Relaxed structures: YScAl2N4

One point defect at a time was put into YScAl2N4: Al vacancy; Y-on-Al antisite; Sc vacancy. The perfect cell has 32 atoms. Its lattice was held, and the atoms relaxed.

A neutral Al vacancy in YScAl2N4 (R-3m), 32-atom cell, spin-polarized, relaxed in PBEsol (VASP):
{"group": "R3m", "cell": {"a": 6.225, "c": 30.051}, "sites": [["Al", "3a", 0, 0, 0.7525], ["Al", "9b", 0.1675, 0.335, 0.5805], ["Al", "9b", 0.1682, 0.3364, 0.0861], ["N", "3a", 0, 0, 0.1239], ["N", "3a", 0, 0, 0.3816], ["N", "3a", 0, 0, 0.6175], ["N", "3a", 0, 0, 0.8763], ["N", "9b", 0.005, 0.5025, 0.3828], ["N", "9b", 0.0248, 0.5124, 0.6191], ["N", "9b", 0.1672, 0.3344, 0.4564], ["N", "9b", 0.1768, 0.3535, 0.2084], ["Sc", "3a", 0, 0, 0.4982], ["Sc", "9b", 0.1698, 0.3397, 0.8361], ["Y", "3a", 0, 0, 0.0047], ["Y", "9b", 0.0038, 0.5019, 0.9965]]}

A neutral Y-on-Al antisite in YScAl2N4 (R-3m), 32-atom cell, relaxed in PBEsol (VASP):
{"group": "R3m", "cell": {"a": 6.225, "c": 30.051}, "sites": [["Al", "3a", 0, 0, 0.7523], ["Al", "9b", 0.1667, 0.3335, 0.5809], ["Al", "9b", 0.1673, 0.3345, 0.086], ["N", "3a", 0, 0, 0.1232], ["N", "3a", 0, 0, 0.3825], ["N", "3a", 0, 0, 0.6175], ["N", "3a", 0, 0, 0.8768], ["N", "9b", 0.0031, 0.5016, 0.3833], ["N", "9b", 0.0156, 0.5078, 0.6212], ["N", "9b", 0.1678, 0.3356, 0.4558], ["N", "9b", 0.1753, 0.3506, 0.2068], ["Sc", "3a", 0, 0, 0.498], ["Sc", "9b", 0.0041, 0.502, 0.4982], ["Y", "3a", 0, 0, 0.0039], ["Y", "3a", 0, 0, 0.2465], ["Y", "9b", 0.1679, 0.3357, 0.3344]]}

A neutral Sc vacancy in YScAl2N4 (R-3m), 32-atom cell, spin-polarized, relaxed in PBEsol (VASP):
{"group": "R-3m", "cell": {"a": 6.225, "c": 30.051}, "sites": [["Al", "6c", 0, 0, 0.2519], ["Al", "18h", 0.0119, 0.506, 0.745], ["N", "6c", 0, 0, 0.1175], ["N", "6c", 0, 0, 0.3761], ["N", "18h", 0.0004, 0.5002, 0.8818], ["N", "18h", 0.0104, 0.5052, 0.379], ["Sc", "9e", 0, 0.5, 0], ["Y", "3b", 0, 0, 0.5], ["Y", "9d", 0, 0.5, 0.5]]}
